Relaxed structures: MnPt3

In MnPt3, one Mn atom in 8 was replaced by Cr or Cu. All runs used one cell of 32 atoms, in which the atoms and the lattice relaxed.

Cr substituting for Mn in MnPt3 (Pm-3m), 1 in 8, spin-polarized, relaxed in PBE:
{"group": "Pm-3m", "cell": {"a": 7.853}, "sites": [["Cr", "1a", 0, 0, 0], ["Mn", "1b", 0.5, 0.5, 0.5], ["Mn", "3c", 0, 0.5, 0.5], ["Mn", "3d", 0, 0, 0.5], ["Pt", "12i", 0, 0.2491, 0.2491], ["Pt", "12j", 0.2499, 0.2499, 0.5]]}

Cu substituting for Mn in MnPt3 (Pm-3m), 1 in 8, spin-polarized, relaxed in PBE:
{"group": "Pm-3m", "cell": {"a": 7.844}, "sites": [["Cu", "1a", 0, 0, 0], ["Mn", "1b", 0.5, 0.5, 0.5], ["Mn", "3c", 0, 0.5, 0.5], ["Mn", "3d", 0, 0, 0.5], ["Pt", "12i", 0, 0.2499, 0.2499], ["Pt", "12j", 0.2498, 0.2498, 0.5]]}
